Relaxed structures: LaRhO3

The amount of Sr in LaRhO3 was varied, by putting it in place of one La atom in cells of 40 and 20 atoms. In each cell the atoms and the lattice relaxed.

Sr substituting for La in LaRhO3 (Pnma), 25% Sr, spin-polarized, relaxed in PBEsol:
20
Lattice="-0.0023 0 5.4412 5.746 0 -0.0023 0 7.7901 0" pbc="T T T"
Rh 2.87 3.906 0.002
Rh 2.87 7.779 0.002
La 0.353 5.843 0.108
O 3.02 1.948 0.491
O 4.621 4.21 1.017
O 4.621 7.475 1.017
O 1.71 4.22 1.659
O 1.71 7.465 1.659
O 0.14 1.948 2.231
Sr 3.213 5.843 2.634
Rh 5.731 3.909 2.711
Rh 5.731 7.776 2.711
La 2.517 1.948 2.807
O 5.615 5.843 3.235
O 4.041 0.394 3.801
O 4.041 3.501 3.801
O 1.156 0.372 4.372
O 1.156 3.523 4.372
O 2.676 5.843 4.97
La 5.395 1.948 5.345
